Relaxed structures: CdO

Biaxial strain was applied to CdO in the (110) plane. Positive strain is tensile. The atoms and the rest of the lattice relaxed, so that the only stress is the imposed one.

CdO (F-43m), -2% biaxial strain in the (110) plane, relaxed in PBEsol (VASP):
{"group": "Imm2", "cell": {"a": 3.516, "b": 3.683, "c": 4.972}, "sites": [["Cd", "2a", 0, 0, 0.9933], ["O", "2b", 0, 0.5, 0.7567]]}

CdO (F-43m), -1% biaxial strain in the (110) plane, relaxed in PBEsol (VASP):
{"group": "Imm2", "cell": {"a": 3.552, "b": 3.635, "c": 5.023}, "sites": [["Cd", "2a", 0, 0, 0.9967], ["O", "2b", 0, 0.5, 0.7533]]}

CdO (F-43m), +1% biaxial strain in the (110) plane, relaxed in PBEsol (VASP):
{"group": "Imm2", "cell": {"a": 3.54, "b": 3.623, "c": 5.124}, "sites": [["Cd", "2a", 0, 0, 0.003], ["O", "2b", 0, 0.5, 0.247]]}

CdO (F-43m), +2% biaxial strain in the (110) plane, relaxed in PBEsol (VASP):
{"group": "Imm2", "cell": {"a": 3.495, "b": 3.659, "c": 5.175}, "sites": [["Cd", "2a", 0, 0, 0.0057], ["O", "2b", 0, 0.5, 0.2443]]}

CdO (F-43m), +2% biaxial strain in the (110) plane, other dimensions held, relaxed in PBEsol (VASP):
{"group": "Imm2", "cell": {"a": 3.587, "b": 3.659, "c": 5.175}, "sites": [["Cd", "2a", 0, 0, 0.0024], ["O", "2b", 0, 0.5, 0.2476]]}
